Trigonal Cd2Sn4Se5Te from first principles

Cd2Sn4Se5Te was built from Pb2Sn4Se5Te (P3m1; itself made from PbSn2Se3 by substitution) by replacing Pb by Cd.

r2SCAN: meta-GGA DFT (VASP), gave the structure
PBEsol: plane-wave DFT (VASP), relaxed for itself
PET-OMAD-S: machine-learned potential, relaxed for itself
WC: plane-wave DFT with the Wu-Cohen GGA (GPAW), at the r2SCAN geometry

Computing times, on virtual CPUs of a shared AMD EPYC server
Method | k-points | One run
r2SCAN (VASP) | 8×8×2 | not given
r2SCAN (GPAW) | 8×8×2 | 18 min on 8 CPUs
PBEsol (VASP) | 8×8×2 | not given
WC (GPAW) | 8×8×2 | 3.4 min on 4 CPUs
v2-sregTM (VASP) | 8×8×2 | not given
HSE06 (VASP) | 8×8×2 | not given
PET-OMAD-S | n/a | under 1 s on 1 CPU
One run is the wall time to compute the 12-atom cell from scratch, at fixed geometry with those k-points, plus any analysis of its bands, orbitals and charges, which differs between methods. HSE06 (VASP) takes its exact exchange from every second k-point along each axis.

A machine-learned potential finds that this structure, once disturbed, distorts and gains at least 22 meV per atom. The density of states is a broadened average over interpolated bands, and can be 20% or more from the value at the Fermi level itself.

Property | Method and value
Formation energy (eV/atom) | r2SCAN gives −0.441, PBEsol gives −0.412, PET-OMAD-S gives −0.421
Volume per atom (Å³) | r2SCAN gives 26.74, PBEsol gives 25.83, PET-OMAD-S gives 25.73
Bulk modulus (GPa) | PET-OMAD-S gives 54
Density of states within 0.4 eV of E_F (states/eV per atom) | r2SCAN gives 0.07, PBEsol gives 0.14, WC gives 0.14

It has no band gap in r2SCAN, and the states at the Fermi level are mainly Sn p and Cd s.

At 0 K, PET-OMAD-S finds no imaginary vibration in a supercell of 48 atoms.

Trigonal, P3m1 (No. 156), with a = 4.247 Å, c = 20.542 Å
Se 1c (2/3, 1/3, 0.0820), 1a (0, 0, 0.4225), 1b (1/3, 2/3, 0.2525), 1c (2/3, 1/3, 0.5721), 1b (1/3, 2/3, 0.7419)
Sn 1c (2/3, 1/3, 0.3391), 1a (0, 0, 0.1702), 1c (2/3, 1/3, 0.8277), 1a (0, 0, 0.6597)
Te 1a (0, 0, 0.9218)
Cd 1b (1/3, 2/3, 0.0100), 1b (1/3, 2/3, 0.5004)